Relaxed structures: Ge2SeTe

Sheets with different numbers of (001) layers were taken from layered Ge2SeTe, stacked as in the bulk. Indices refer to the conventional cell of the ordered crystal (P21/m). Each sheet stands free in vacuum, and its atoms and in-plane lattice relaxed.

Ge2SeTe (P21/m), relaxed in LDA (CP2K):
{"group": "P2_1/m", "cell": {"a": 4.183, "b": 4.014, "c": 11.494, "beta": 97.9}, "sites": [["Ge", "2e", 0.2009, 0.75, 0.1189], ["Ge", "2e", 0.2649, 0.75, 0.6446], ["Se", "2e", 0.3966, 0.75, 0.8702], ["Te", "2e", 0.2024, 0.75, 0.3673]]}

A sheet of Ge2SeTe (P21/m), 1 layer, relaxed in LDA (CP2K):
8
Lattice="4.0098 0 0 0 4.1793 0 0 0 21.7907" pbc="T T F"
Se 3.007 1.844 6.581
Ge 1.002 3.551 6.684
Ge 3.007 1.64 9.098
Te 1.002 3.889 9.412
Te 3.007 1.876 12.379
Ge 1.002 4.125 12.693
Ge 3.007 2.214 15.106
Se 1.002 3.921 15.21

A sheet of Ge2SeTe (P21/m), 2 layers, relaxed in LDA (CP2K) (doubtful: the cells may differ in a second way, such as a distortion that only some of them made, so their differences needn't come from the stated change):
16
Lattice="4.0149 0 0 0 4.1492 0 0 0 33.443" pbc="T T F"
Ge 1.004 0.087 6.727
Se 3.011 2.538 6.653
Ge 3.011 2.343 9.186
Te 1.004 0.418 9.461
Te 3.011 2.514 12.401
Ge 1.004 0.558 12.664
Ge 3.011 2.791 15.229
Se 1.004 0.402 15.262
Ge 1.004 0.358 18.215
Se 3.011 2.746 18.181
Ge 3.011 2.591 20.779
Te 1.004 0.634 21.042
Te 3.011 2.73 23.982
Ge 1.004 0.805 24.257
Ge 3.011 3.061 26.716
Se 1.004 0.61 26.79
